Crystal record: MnFe4Co3 (Cmm2)

The starting structure is that of Fe (Im-3m), with 3/8 of the Fe replaced by Co and 1/8 of the Fe replaced by Mn in one ordered arrangement.

The geometry is from PBE (VASP, 500 eV cutoff) under symmetry constraints. Single-point runs followed with r2SCAN (VASP). Values from the machine-learned potential MACE-MPA-0 follow a separate relaxation.

Computing times, on virtual CPUs of a shared server
Method | k-points | One run
PBE (VASP) | 16×16×2 | 4.3 min on 16 CPUs
r2SCAN (VASP) | 16×16×2 | 14 min on 12 CPUs
MACE-MPA-0 | n/a | under 1 s on 1 CPU
One run is the wall time to compute the 8-atom cell from scratch, at fixed geometry with those k-points, plus any analysis of its bands, orbitals and charges, which differs between methods.

The density of states is a broadened average over interpolated bands, and can be 20% or more from the value at the Fermi level itself. The formation energy's elemental references include antiferromagnetic fcc Mn. The spins were started parallel, and another order may lie lower.

The crystal is orthorhombic (Cmm2). Its primitive cell in POSCAR format:
MnFe4Co3
1.0
0.8522 -2.3061 0
-2.4586 0 0
0 0 -16.0856
Mn Fe Co
1 4 3
Direct
0 0 0.5002
0 0 0.9992
0 0 0.7498
0.5 0.5 0.375
0.5 0.5 0.1258
0.5 0.5 0.8744
0.5 0.5 0.6252
0 0 0.2504

Property | PBE | MACE-MPA-0 | r2SCAN
Formation energy (eV/atom) | 0.025 | 0.017 | n/a
Spin moment per atom (μB) | 2.10 | n/a | 2.43
Volume per atom (Å³) | 11.40 | 11.56 | n/a
Bulk modulus (GPa) | n/a | 172 | n/a
Density of states at E_F (states/eV per atom) | 1.01 | n/a | 0.51

It has no band gap in PBE, and the states at the Fermi level are mainly Co d, Fe d and Mn d.

At 0 K, MACE-MPA-0 finds no imaginary vibration at the zone centre. In PBE it is unstable against its elements.